Orthorhombic MgZn2HgSTe3 from first principles

MgZn2HgSTe3 was modelled from MgZn3STe3 (Amm2; itself made from ZnTe by substitution) by replacing 33.3% of the Zn by Hg in an ordered pattern.

We optimised the atoms and lattice with plane-wave PBEsol in VASP, keeping the symmetry. For comparison we relaxed it with the hybrid HSE06 (VASP) and the machine-learned potential PET-MAD-S 1.6.

Computing times, on virtual CPUs of a shared Intel Xeon server
Method | k-points | One run
PBEsol (VASP) | 6×4×4 | not given
r2SCAN (GPAW) | 6×4×4 | 9.4 min on 8 CPUs
TASK (GPAW) | 6×4×4 | 5.7 min on 2 CPUs
M06-2X (VASP) | 3×2×2 | not given
HSE06 (VASP) | 4×2×2 | not given
PET-MAD-S 1.6 | n/a | under 1 s on 1 CPU
One run is the wall time to compute the 8-atom cell from scratch, at fixed geometry with those k-points, plus any analysis of its bands, orbitals and charges, which differs between methods. Semilocal runs correct the energies, forces and stresses of HSE06 (VASP) for a coarse k-mesh, and a single run's time leaves them out.

Spin-orbit coupling is left out of the properties listed below, though the crystal holds Hg and Te. The formation energy's elemental references include the S8 molecule. The HSE06 k-mesh is coarse, which can put its gap about 0.1 eV off.

Orthorhombic, Amm2 (No. 38), with a = 4.330 Å, b = 8.534 Å, c = 12.316 Å
Mg 2a (0, 0, 0.2436)
S 2b (1/2, 0, 0.6168)
Hg 2a (0, 0, 0.7422)
Zn 4e (1/2, 0.273, 0.0073)
Te 4d (0, 0.243, 0.3857), 2b (1/2, 0, 0.1114)

Band gap (eV): PBEsol gives 0.03, HSE06 gives 0.94
Formation energy (eV/atom): PBEsol gives −0.448, HSE06 gives −0.626, PET-MAD-S 1.6 gives −0.633
Volume per atom (Å³): PBEsol gives 28.44, HSE06 gives 29.18, PET-MAD-S 1.6 gives 28.95
Bulk modulus (GPa): PBEsol gives 47, PET-MAD-S 1.6 gives 44
Harmonic-mean electron mass (m_e): HSE06 gives 0.108
Harmonic-mean hole mass (m_e): HSE06 gives 0.24

The PBEsol gap is so narrow that the bands may be crossed or inverted. M06-2X typically makes a semiconductor's gap 2.3 eV too wide. The hybrid M06-2X in the program VASP disagrees on the band gap, giving 3.38 eV.

At 0 K, PBEsol finds no imaginary vibration at the zone centre. Its PBEsol energy of mixing from MgZn3STe3 and MgHg3STe3 in the Amm2 structure is −12 meV/atom.